Relaxed structures: AlP

One point defect at a time was put into AlP: Al vacancy; P vacancy. The perfect cell has 32 atoms. Its lattice was held, and the atoms relaxed.

AlP (Pa-3), relaxed in r2SCAN (VASP):
{"group": "Pa-3", "cell": {"a": 6.708}, "sites": [["Al", "8c", 0.1586, 0.6586, 0.8414], ["P", "8c", 0.1423, 0.1423, 0.1423]]}

A neutral Al vacancy in AlP (Pa-3), 32-atom cell, relaxed in r2SCAN (VASP):
{"group": "R3", "cell": {"a": 9.487, "c": 23.239}, "sites": [["Al", "3a", 0, 0, 0.3283], ["Al", "3a", 0, 0, 0.6694], ["Al", "3a", 0, 0, 0.8278], ["Al", "9b", 0.0413, 0.76, 0.9417], ["Al", "9b", 0.0494, 0.7772, 0.4462], ["Al", "9b", 0.1054, 0.3877, 0.7233], ["Al", "9b", 0.1106, 0.3873, 0.2236], ["P", "3a", 0, 0, 0.0478], ["P", "3a", 0, 0, 0.4283], ["P", "3a", 0, 0, 0.5699], ["P", "3a", 0, 0, 0.9491], ["P", "9b", 0.0147, 0.7588, 0.6915], ["P", "9b", 0.0157, 0.7567, 0.188], ["P", "9b", 0.0904, 0.4082, 0.479], ["P", "9b", 0.0961, 0.4047, 0.9763]]}

A neutral Al vacancy in AlP (Pa-3), 32-atom cell, relaxed in PBEsol (VASP):
{"group": "R3", "cell": {"a": 9.449, "c": 23.145}, "sites": [["Al", "3a", 0, 0, 0.3293], ["Al", "3a", 0, 0, 0.6698], ["Al", "3a", 0, 0, 0.8289], ["Al", "9b", 0.0413, 0.7594, 0.9401], ["Al", "9b", 0.0462, 0.7741, 0.447], ["Al", "9b", 0.1061, 0.387, 0.7238], ["Al", "9b", 0.1126, 0.3867, 0.2237], ["P", "3a", 0, 0, 0.048], ["P", "3a", 0, 0, 0.4304], ["P", "3a", 0, 0, 0.5691], ["P", "3a", 0, 0, 0.9487], ["P", "9b", 0.0104, 0.7554, 0.6908], ["P", "9b", 0.0106, 0.7654, 0.1864], ["P", "9b", 0.0903, 0.4087, 0.4796], ["P", "9b", 0.0944, 0.4052, 0.9769]]}

A neutral P vacancy in AlP (Pa-3), 32-atom cell, spin-polarized, relaxed in r2SCAN (VASP):
{"group": "R3", "cell": {"a": 9.487, "c": 23.239}, "sites": [["Al", "3a", 0, 0, 0.1483], ["Al", "3a", 0, 0, 0.3286], ["Al", "3a", 0, 0, 0.6722], ["Al", "3a", 0, 0, 0.834], ["Al", "9b", 0.0396, 0.7693, 0.443], ["Al", "9b", 0.0493, 0.7731, 0.9422], ["Al", "9b", 0.0961, 0.3907, 0.7273], ["Al", "9b", 0.1077, 0.3931, 0.2234], ["P", "3a", 0, 0, 0.4285], ["P", "3a", 0, 0, 0.5724], ["P", "3a", 0, 0, 0.9344], ["P", "9b", 0.022, 0.7677, 0.1877], ["P", "9b", 0.0312, 0.7616, 0.6913], ["P", "9b", 0.0933, 0.4074, 0.9771], ["P", "9b", 0.1015, 0.4055, 0.4785]]}

A neutral P vacancy in AlP (Pa-3), 32-atom cell, spin-polarized, relaxed in PBEsol (VASP):
{"group": "R3", "cell": {"a": 9.449, "c": 23.145}, "sites": [["Al", "3a", 0, 0, 0.1473], ["Al", "3a", 0, 0, 0.3288], ["Al", "3a", 0, 0, 0.6728], ["Al", "3a", 0, 0, 0.8343], ["Al", "9b", 0.041, 0.7704, 0.4427], ["Al", "9b", 0.0504, 0.773, 0.9416], ["Al", "9b", 0.1035, 0.4003, 0.7274], ["Al", "9b", 0.1069, 0.3933, 0.2236], ["P", "3a", 0, 0, 0.4298], ["P", "3a", 0, 0, 0.5718], ["P", "3a", 0, 0, 0.9361], ["P", "9b", 0.0198, 0.7673, 0.1872], ["P", "9b", 0.0298, 0.7602, 0.6908], ["P", "9b", 0.0908, 0.4079, 0.9781], ["P", "9b", 0.0983, 0.4072, 0.4783]]}
